Relaxed structures: LaZrTaN3

In LaZrTaN3, one N atom in 12 (4-fold site) was replaced by C or P. All runs used one cell of 24 atoms, in which the atoms and the lattice relaxed.

LaZrTaN3 (P21/m), relaxed in optPBE-vdW (VASP):
{"group": "P2_1/m", "cell": {"a": 5.83, "b": 3.337, "c": 8.615, "beta": 103.57}, "sites": [["La", "2e", 0.145, 0.25, 0.1906], ["N", "2e", 0.068, 0.25, 0.6569], ["N", "2e", 0.266, 0.75, 0.9846], ["N", "2e", 0.4662, 0.75, 0.3473], ["Ta", "2e", 0.3774, 0.25, 0.86], ["Zr", "2e", 0.2675, 0.75, 0.5478]]}

LaZrTaN3 (P21/m), relaxed in HSE06 (our DFT code):
{"group": "P2_1/m", "cell": {"a": 5.769, "b": 3.306, "c": 8.531, "beta": 103.59}, "sites": [["La", "2e", 0.1451, 0.25, 0.19], ["N", "2e", 0.0684, 0.25, 0.656], ["N", "2e", 0.2669, 0.75, 0.985], ["N", "2e", 0.4669, 0.75, 0.3479], ["Ta", "2e", 0.3776, 0.25, 0.8607], ["Zr", "2e", 0.2677, 0.75, 0.5485]]}

C substituting for N (4-fold site) in LaZrTaN3 (P21/m), 1 in 12, relaxed in r2SCAN (our DFT code):
24
Lattice="0 6.6746 0 5.8194 -3.3373 -0.0027 -3.8285 0 -8.3221" pbc="T T T"
N 0.387 -0.834 -8.162
N 0.355 2.503 -8.171
Ta -0.486 0.818 -7.148
Ta -0.486 4.188 -7.148
La 2.449 2.503 -6.755
La 2.454 -0.834 -6.731
N -1.806 0.818 -5.456
N 0.903 0.819 -5.481
N -1.806 4.188 -5.456
N 0.903 4.187 -5.481
Zr -0.494 2.503 -4.554
Zr -0.463 -0.834 -4.543
Zr 2.477 0.843 -3.778
Zr 2.477 4.163 -3.778
C 3.798 -0.834 -2.878
N 3.801 2.503 -2.886
N 1.056 -0.834 -2.848
N 1.098 2.503 -2.837
La -0.458 0.83 -1.579
La -0.458 4.175 -1.579
Ta 2.475 -0.834 -1.169
Ta 2.474 2.503 -1.186
N 1.619 0.87 -0.147
N 1.619 4.136 -0.147

C substituting for N (4-fold site) in LaZrTaN3 (P21/m), 1 in 12, relaxed in PBEsol (our DFT code):
24
Lattice="0 6.6205 0 5.7695 -3.3103 0.0039 -3.8053 0 -8.2704" pbc="T T T"
N 0.375 -0.828 -8.108
N 0.355 2.483 -8.117
Ta -0.487 0.818 -7.101
Ta -0.487 4.147 -7.101
La 2.421 -0.828 -6.686
La 2.417 2.483 -6.706
N -1.798 0.813 -5.425
N 0.893 0.813 -5.444
N -1.798 4.152 -5.425
N 0.893 4.153 -5.444
Zr -0.463 -0.828 -4.501
Zr -0.484 2.483 -4.514
Zr 2.446 0.838 -3.765
Zr 2.446 4.127 -3.765
N 3.768 2.483 -2.855
N 1.047 -0.828 -2.826
C 3.764 -0.828 -2.844
N 1.081 2.483 -2.821
La -0.453 0.824 -1.568
La -0.453 4.141 -1.568
Ta 2.444 -0.828 -1.155
Ta 2.449 2.483 -1.175
N 1.597 0.858 -0.142
N 1.597 4.107 -0.142

C substituting for N (4-fold site) in LaZrTaN3 (P21/m), 1 in 12, relaxed in optPBE-vdW (VASP):
24
Lattice="0 6.7125 0 5.8459 -3.3563 0.0012 -3.8516 0 -8.3765" pbc="T T T"
N 0.393 -0.839 -8.218
N 0.37 2.517 -8.229
Ta -0.49 0.827 -7.193
Ta -0.49 4.207 -7.193
La 2.46 -0.839 -6.77
La 2.454 2.517 -6.792
N -1.82 0.823 -5.491
N 0.909 0.824 -5.515
N -1.82 4.211 -5.491
N 0.909 4.211 -5.515
Zr -0.466 -0.839 -4.567
Zr -0.494 2.517 -4.577
Zr 2.484 0.849 -3.806
Zr 2.484 4.185 -3.806
N 1.055 -0.839 -2.863
C 3.813 -0.839 -2.892
N 1.095 2.517 -2.855
N 3.819 2.517 -2.9
La -0.46 0.836 -1.591
La -0.46 4.199 -1.591
Ta 2.482 -0.839 -1.177
Ta 2.482 2.517 -1.191
N 1.612 0.871 -0.14
N 1.612 4.163 -0.14

C substituting for N (4-fold site) in LaZrTaN3 (P21/m), 1 in 12, relaxed in HSE06 (our DFT code):
24
Lattice="0 6.6508 0 5.7858 -3.3254 0.0019 -3.8132 0 -8.2962" pbc="T T T"
N 0.395 -0.831 -8.138
N 0.343 2.494 -8.147
Ta -0.485 0.807 -7.131
Ta -0.485 4.181 -7.131
La 2.434 -0.831 -6.705
La 2.431 2.494 -6.733
N 0.893 0.818 -5.457
N 0.893 4.17 -5.457
N -1.8 0.813 -5.437
N -1.8 4.175 -5.437
Zr -0.463 -0.831 -4.524
Zr -0.496 2.494 -4.539
Zr 2.459 0.838 -3.763
Zr 2.459 4.15 -3.763
C 3.776 -0.831 -2.866
N 3.78 2.494 -2.875
N 1.046 -0.831 -2.85
N 1.09 2.494 -2.826
La -0.458 0.826 -1.572
La -0.458 4.162 -1.572
Ta 2.46 -0.831 -1.153
Ta 2.452 2.494 -1.179
N 1.603 0.874 -0.138
N 1.603 4.114 -0.138

P substituting for N (4-fold site) in LaZrTaN3 (P21/m), 1 in 12, relaxed in r2SCAN (our DFT code):
24
Lattice="0 6.7477 0 5.8865 -3.3738 -0.0085 -3.8644 0 -8.4191" pbc="T T T"
N 0.35 2.53 -8.291
N 0.439 -0.843 -8.214
Ta -0.479 0.81 -7.251
Ta -0.479 4.251 -7.251
La 2.501 -0.843 -6.794
La 2.493 2.53 -6.846
N -1.812 0.798 -5.552
N 0.919 0.83 -5.566
N 0.919 4.23 -5.566
N -1.812 4.263 -5.552
Zr -0.369 2.53 -4.756
Zr -0.516 -0.843 -4.596
Zr 2.388 0.938 -3.869
Zr 2.388 4.123 -3.869
N 1.04 -0.843 -2.902
P 3.876 -0.843 -2.913
N 1.112 2.53 -2.864
N 3.815 2.53 -2.926
La -0.394 0.788 -1.544
La -0.394 4.273 -1.544
Ta 2.52 2.53 -1.2
Ta 2.451 -0.843 -1.005
N 1.654 0.945 -0.131
N 1.654 4.116 -0.131

P substituting for N (4-fold site) in LaZrTaN3 (P21/m), 1 in 12, relaxed in PBEsol (our DFT code):
24
Lattice="0 6.6904 0 5.8342 -3.3452 -0.0033 -3.8375 0 -8.3618" pbc="T T T"
N 0.412 -0.836 -8.167
N 0.354 2.509 -8.222
Ta -0.478 0.814 -7.2
Ta -0.478 4.204 -7.2
La 2.461 2.509 -6.792
La 2.468 -0.836 -6.749
N -1.801 0.795 -5.513
N 0.911 0.82 -5.531
N -1.801 4.223 -5.513
N 0.911 4.197 -5.531
Zr -0.357 2.509 -4.707
Zr -0.505 -0.836 -4.553
Zr 2.367 0.928 -3.848
Zr 2.367 4.09 -3.848
N 1.046 -0.836 -2.867
P 3.847 -0.836 -2.887
N 1.088 2.509 -2.852
N 3.784 2.509 -2.896
La -0.396 0.78 -1.532
La -0.396 4.237 -1.532
Ta 2.492 2.509 -1.187
Ta 2.411 -0.836 -1.011
N 1.625 0.92 -0.123
N 1.625 4.097 -0.123

P substituting for N (4-fold site) in LaZrTaN3 (P21/m), 1 in 12, relaxed in optPBE-vdW (VASP):
24
Lattice="0 6.7857 0 5.9149 -3.3929 -0.0075 -3.8846 0 -8.4716" pbc="T T T"
N 0.442 -0.848 -8.275
N 0.376 2.545 -8.343
Ta -0.477 0.823 -7.296
Ta -0.477 4.266 -7.296
La 2.506 2.545 -6.882
La 2.514 -0.848 -6.834
N -1.821 0.803 -5.583
N 0.931 0.834 -5.604
N -1.821 4.286 -5.583
N 0.931 4.255 -5.604
Zr -0.36 2.545 -4.779
Zr -0.518 -0.848 -4.621
Zr 2.393 0.945 -3.892
Zr 2.393 4.145 -3.892
N 1.043 -0.848 -2.91
P 3.89 -0.848 -2.941
N 1.106 2.545 -2.886
N 3.835 2.545 -2.942
La -0.399 0.796 -1.557
La -0.399 4.293 -1.557
Ta 2.532 2.545 -1.202
Ta 2.454 -0.848 -1.02
N 1.645 0.937 -0.124
N 1.645 4.152 -0.124

P substituting for N (4-fold site) in LaZrTaN3 (P21/m), 1 in 12, relaxed in HSE06 (our DFT code):
24
Lattice="0 6.7229 0 5.8516 -3.3614 -0.0052 -3.8462 0 -8.393" pbc="T T T"
N 0.348 2.521 -8.276
N 0.442 -0.84 -8.188
Ta -0.479 0.804 -7.23
Ta -0.479 4.238 -7.23
La 2.483 -0.84 -6.772
La 2.474 2.521 -6.824
N -1.808 0.794 -5.529
N 0.912 0.829 -5.542
N -1.808 4.248 -5.529
N 0.912 4.213 -5.542
Zr -0.374 2.521 -4.743
Zr -0.516 -0.84 -4.578
Zr 2.373 0.933 -3.857
Zr 2.373 4.11 -3.857
N 1.034 -0.84 -2.899
P 3.855 -0.84 -2.898
N 1.107 2.521 -2.854
N 3.792 2.521 -2.917
La -0.394 0.784 -1.538
La -0.394 4.258 -1.538
Ta 2.497 2.521 -1.194
Ta 2.438 -0.84 -0.995
N 1.638 0.946 -0.124
N 1.638 4.096 -0.124
